Monoclinic Ti2Te5S from first principles

Ti2Te5S was modelled from TiS3 (P21/m) by replacing 83.3% of the S by Te in an ordered pattern.

Our DFT code relaxed the cell in r2SCAN+D3(BJ), with our DFT code's soft PAW datasets, plane waves to 500 eV, Gaussian smearing of 0.1 eV. That geometry also served for LDA (VASP). A copy was also relaxed with the hybrid HSE06+D3(BJ) (our DFT code) and rVV10 (our DFT code).

Computing times, on virtual CPUs of a shared Intel Xeon server
Method | k-points | One run
r2SCAN+D3(BJ) (our DFT code) | 7×10×4 | 3.6 min on 2 CPUs
rVV10 (our DFT code) | 7×10×4 | 5 min on 1 CPU
LDA (VASP) | 7×10×4 | not given
HSE06+D3(BJ) (our DFT code) | 7×10×4 | 3.3 min on 8 CPUs
One run is the wall time to compute the 8-atom cell from scratch, at fixed geometry with those k-points, plus any analysis of its bands, orbitals and charges, which differs between methods.

The formation energy's elemental references include the S8 molecule. HSE06+D3(BJ) (our DFT code): In tests on layered crystals, this functional made a layer's own lattice about 1% too small, and put the layers about 3% too close. HSE06+D3(BJ) tends to make a metal's bands too wide and its moments too large, so a GGA is often nearer to measurement. The density of states is a broadened average over interpolated bands, and can be 20% or more from the value at the Fermi level itself.

Monoclinic, Pm (No. 6), with a = 5.735 Å, b = 3.696 Å, c = 9.869 Å, β = 99.3°
Te 1b (0.081, 1/2, 0.823), 1b (0.609, 1/2, 0.842), 1a (0.368, 0, 0.153), 1b (0.728, 1/2, 0.444), 1a (0.265, 0, 0.547)
S 1a (0.965, 0, 0.198)
Ti 1b (0.195, 1/2, 0.328), 1a (0.789, 0, 0.665)

Property | Method and value
Formation energy (eV/atom) | r2SCAN+D3(BJ) gives −0.666, HSE06+D3(BJ) gives −0.705, rVV10 gives −0.529
Volume per atom (Å³) | r2SCAN+D3(BJ) gives 25.81, HSE06+D3(BJ) gives 23.51, rVV10 gives 26.90
Density of states within 0.4 eV of E_F (states/eV per atom) | r2SCAN+D3(BJ) gives 0.28, HSE06+D3(BJ) gives 0.20, rVV10 gives 0.37, LDA gives 0.35

It has no band gap in r2SCAN+D3(BJ), and the states at the Fermi level are mainly Te p and Ti d. It has none in HSE06+D3(BJ) either.

At 0 K, r2SCAN+D3(BJ) finds no imaginary vibration at the zone centre. Its r2SCAN+D3(BJ) energy of mixing from TiS3 and TiTe3 in the P21/m structure is +23 meV/atom.